Relaxed structures: CuGaTe2

In strained CuGaTe2, one Cu atom in 8 was replaced by Mg, Zn or Pb. All runs used one cell of 32 atoms, in which the atoms and the lattice normal to the strained plane relaxed.

CuGaTe2 (I-42d), under +2% of biaxial strain in the (001) plane, relaxed in PBEsol:
{"group": "I-42d", "cell": {"a": 6.104, "c": 11.672}, "sites": [["Cu", "4a", 0, 0, 0], ["Ga", "4b", 0, 0, 0.5], ["Te", "8d", 0.2365, 0.75, 0.125]]}

CuGaTe2 (I-42d), under +2% of biaxial strain in the (001) plane, relaxed in r2SCAN:
{"group": "I-42d", "cell": {"a": 6.104, "c": 11.856}, "sites": [["Cu", "4a", 0, 0, 0], ["Ga", "4b", 0, 0, 0.5], ["Te", "8d", 0.2397, 0.75, 0.125]]}

Mg substituting for Cu in CuGaTe2 (I-42d), under +2% of biaxial strain in the (001) plane, 1 in 8, relaxed in PBEsol:
{"group": "I-4", "cell": {"a": 8.632, "c": 23.825}, "sites": [["Cu", "2a", 0, 0, 0], ["Cu", "2c", 0, 0.5, 0.25], ["Cu", "2d", 0, 0.5, 0.75], ["Cu", "8g", 0.2452, 0.7517, 0.8733], ["Ga", "4e", 0, 0, 0.2518], ["Ga", "4f", 0, 0.5, 0.5032], ["Ga", "8g", 0.2422, 0.2479, 0.872], ["Mg", "2b", 0, 0, 0.5], ["Te", "8g", 0.0059, 0.7397, 0.4322], ["Te", "8g", 0.0089, 0.761, 0.9371], ["Te", "8g", 0.0091, 0.2551, 0.1896], ["Te", "8g", 0.0093, 0.2588, 0.6877]]}

Mg substituting for Cu in CuGaTe2 (I-42d), under +2% of biaxial strain in the (001) plane, 1 in 8, relaxed in r2SCAN:
{"group": "I-4", "cell": {"a": 8.632, "c": 24.198}, "sites": [["Cu", "2a", 0, 0, 0], ["Cu", "2c", 0, 0.5, 0.25], ["Cu", "2d", 0, 0.5, 0.75], ["Cu", "8g", 0.2452, 0.7515, 0.8734], ["Ga", "4e", 0, 0, 0.2515], ["Ga", "4f", 0, 0.5, 0.5031], ["Ga", "8g", 0.2426, 0.2482, 0.8721], ["Mg", "2b", 0, 0, 0.5], ["Te", "8g", 0.0044, 0.7402, 0.4328], ["Te", "8g", 0.0072, 0.7594, 0.937], ["Te", "8g", 0.0076, 0.2538, 0.1894], ["Te", "8g", 0.0079, 0.257, 0.6878]]}

Zn substituting for Cu in CuGaTe2 (I-42d), under +2% of biaxial strain in the (001) plane, 1 in 8, relaxed in PBEsol:
{"group": "I-4", "cell": {"a": 8.632, "c": 23.638}, "sites": [["Cu", "2a", 0, 0, 0], ["Cu", "2c", 0, 0.5, 0.25], ["Cu", "2d", 0, 0.5, 0.75], ["Cu", "8g", 0.2484, 0.7499, 0.8743], ["Ga", "4e", 0, 0, 0.2498], ["Ga", "4f", 0, 0.5, 0.5031], ["Ga", "8g", 0.2452, 0.2507, 0.8731], ["Te", "8g", 0.0066, 0.7499, 0.4354], ["Te", "8g", 0.0083, 0.2582, 0.1879], ["Te", "8g", 0.0085, 0.7601, 0.937], ["Te", "8g", 0.0092, 0.2578, 0.6881], ["Zn", "2b", 0, 0, 0.5]]}

Pb substituting for Cu in CuGaTe2 (I-42d), under +2% of biaxial strain in the (001) plane, 1 in 8, relaxed in PBEsol:
{"group": "I-4", "cell": {"a": 8.632, "c": 24.202}, "sites": [["Cu", "2a", 0, 0, 0], ["Cu", "2c", 0, 0.5, 0.25], ["Cu", "2d", 0, 0.5, 0.75], ["Cu", "8g", 0.2348, 0.7539, 0.871], ["Ga", "4e", 0, 0, 0.255], ["Ga", "4f", 0, 0.5, 0.5018], ["Ga", "8g", 0.2387, 0.2434, 0.8704], ["Pb", "2b", 0, 0, 0.5], ["Te", "8g", 0.0068, 0.7617, 0.9376], ["Te", "8g", 0.0077, 0.2618, 0.687], ["Te", "8g", 0.0083, 0.7205, 0.424], ["Te", "8g", 0.0101, 0.2507, 0.1924]]}
